Computed properties of Li6O2ClBr (P4/mmm)

The starting structure is that of Na3OCl (Pm-3m), with half of the Cl replaced by Br and Na replaced by Li in one ordered arrangement.

VASP relaxed the cell in PBE, with PBE PAW potentials (Li_sv, O, Cl, Br), a 520 eV cutoff, Gaussian smearing of 0.02 eV. That geometry also served for G0W0@PBE (VASP). A copy was also relaxed with the machine-learned potential MACE-MPA-0.

Computing times, on virtual CPUs of a shared server
Method | k-points | One run
PBE (VASP) | 7×7×3 | not given
r2SCAN+D4 (VASP) | 7×7×3 | not given
HSE06@PBE (GPAW) | 4×4×2 | 92 s on 2 CPUs
G0W0@PBE (VASP) | 3×3×2 | not given
MACE-MPA-0 | n/a | under 1 s on 1 CPU
One run is the wall time to compute the 10-atom cell from scratch, at fixed geometry with those k-points, plus any analysis of its bands, orbitals and charges, which differs between methods.

The G0W0@PBE k-mesh misses a band edge, which was reached by a step of 0.18 eV along the PBE bands. The formation energy's elemental references include the Br2 molecule.

Band gap (eV): PBE gives 4.61, G0W0@PBE gives 6.67
Formation energy (eV/atom): PBE gives −1.791, MACE-MPA-0 gives −1.840
Volume per atom (Å³): PBE gives 12.20, MACE-MPA-0 gives 12.41
Mean static permittivity: PBE gives 15.0
Bulk modulus (GPa): PBE gives 51, MACE-MPA-0 gives 57
Mean electronic permittivity: PBE gives 3.38

In PBE the valence edge is mainly O p.

At 0 K, PBE finds no imaginary vibration at the zone centre.

data_Li6O2ClBr
_symmetry_space_group_name_H-M 'P4/mmm'
_symmetry_Int_Tables_number 123
_cell_length_a 3.936
_cell_length_b 3.936
_cell_length_c 7.876
_cell_angle_alpha 90
_cell_angle_beta 90
_cell_angle_gamma 90
loop_
_atom_site_label
_atom_site_fract_x
_atom_site_fract_y
_atom_site_fract_z
Li1 0 0 0
Li2 0 0.5 0.2567
Li3 0 0 0.5
O1 0 0 0.2548
Cl1 0.5 0.5 0.5
Br1 0.5 0.5 0